Crystal record: Nb3SeS5 (Cm)

This crystal was modelled from NbSe2 (R3m) by replacing 83.3% of the Se by S in an ordered pattern.

PBE+D3(BJ): plane-wave DFT (VASP), gave the structure

Computing times, on virtual CPUs of a shared server
Method | k-points | One run
PBE+D3(BJ) (VASP) | 7×7×5 | 2.7 min on 2 CPUs
One run is the wall time to compute the 9-atom cell from scratch, at fixed geometry with those k-points, plus any analysis of its bands, orbitals and charges, which differs between methods.

The density of states is a broadened average over interpolated bands, and can be 20% or more from the value at the Fermi level itself. The orbitals' densities at the program's own Fermi level add up to more than the PBE+D3(BJ) density of states. Two such values in three are over 10% too low, and some by half. The formation energy's elemental references include the S8 molecule. The k-mesh alone can make changes of about 3% in the density of states, so its trend here is hardly resolved.

Formation energy (eV/atom): PBE+D3(BJ) gives −1.116
Volume per atom (Å³): PBE+D3(BJ) gives 18.91
Density of states within 0.4 eV of E_F (states/eV per atom): PBE+D3(BJ) gives 0.69

It has no band gap in PBE+D3(BJ), and the states at the Fermi level are mainly Nb d. The tight-binding model GFN1-xTB has no result, as it relaxes the crystal to another structure.

The crystal is monoclinic (Cm). Its primitive cell in POSCAR format:
Nb3SeS5
1.0
0.0007 5.7488 -0.0052
4.9789 -2.8737 -0.0052
-1.6505 -0.9529 -5.943
S Se Nb
5 1 3
Direct
0.2451 0.9112 0.7311
0.5803 0.5803 0.7388
0.9112 0.2451 0.7311
0.0849 0.418 0.257
0.418 0.0849 0.257
0.7604 0.7604 0.2848
0.6646 0.0014 0.9932
0.0014 0.6646 0.9932
0.3273 0.3273 0.9928